Trigonal ZnScAsSe from first principles

This crystal was modelled from ZnInAsSe (R3m) by replacing In by Sc.

We optimised the atoms and lattice with plane-wave r2SCAN in our DFT code, keeping the symmetry. We then ran RPA@r2SCAN (VASP) on the result. For comparison we relaxed it with the hybrid HSE06 (our DFT code) and PBEsol (our DFT code).

Computing times, on virtual CPUs of a shared AMD EPYC server
Method | k-points | One run
r2SCAN (our DFT code) | 10×10×10 | 88 s on 1 CPU
PBEsol (our DFT code) | 10×10×10 | 53 s on 1 CPU
MVS (VASP) | 10×10×10 | not given
LAK (VASP) | 10×10×10 | not given
HSE06 (our DFT code) | 10×10×10 | 85 s on 8 CPUs
RPA@r2SCAN (VASP) | n/a | not given
One run is the wall time to compute the 4-atom cell from scratch, at fixed geometry with those k-points, plus any analysis of its bands, orbitals and charges, which differs between methods. The RPA's time for a cell covers about twenty starts of its program, on the primitive cell and several k-meshes, which count as one run.

The RPA's numerical error is about 5 meV per atom in a crystal with a clear gap and 15 in one without, or at times three times that, so it doesn't resolve smaller differences.

The crystal is trigonal, R3m (No. 160, hexagonal axes), with a = 4.145 Å, c = 20.696 Å. Its sites are Zn 3a (0, 0, 0.0011); As 3a (0, 0, 0.1181); Se 3a (0, 0, 0.6261); Sc 3a (0, 0, 0.4988). Sc has 3 As at 2.59 and 1 Se at 2.63 Å; Zn has 1 As at 2.42 and 3 Se at 2.54 Å.

Band gap (eV): r2SCAN gives 1.88, HSE06 gives 2.30, PBEsol gives 1.31
Formation energy (eV/atom): r2SCAN gives −0.959, HSE06 gives −0.962, PBEsol gives −0.724, RPA@r2SCAN gives −0.893
Volume per atom (Å³): r2SCAN gives 25.66, HSE06 gives 25.98, PBEsol gives 25.03
Bulk modulus (GPa): PBEsol gives 57
Harmonic-mean electron mass (m_e): r2SCAN gives 0.204, HSE06 gives 0.197, PBEsol gives 0.176
Harmonic-mean hole mass (m_e): r2SCAN gives 1.60, HSE06 gives 1.50, PBEsol gives 1.49
Shear modulus (GPa): PBEsol gives 12
Debye temperature from elasticity (K): PBEsol gives 189

In r2SCAN the gap is indirect; the valence edge is mainly As p and Sc d. MVS in the program VASP disagrees on the harmonic-mean electron mass, giving 1.032 m_e.

At 0 K, r2SCAN finds no imaginary vibration at the zone centre.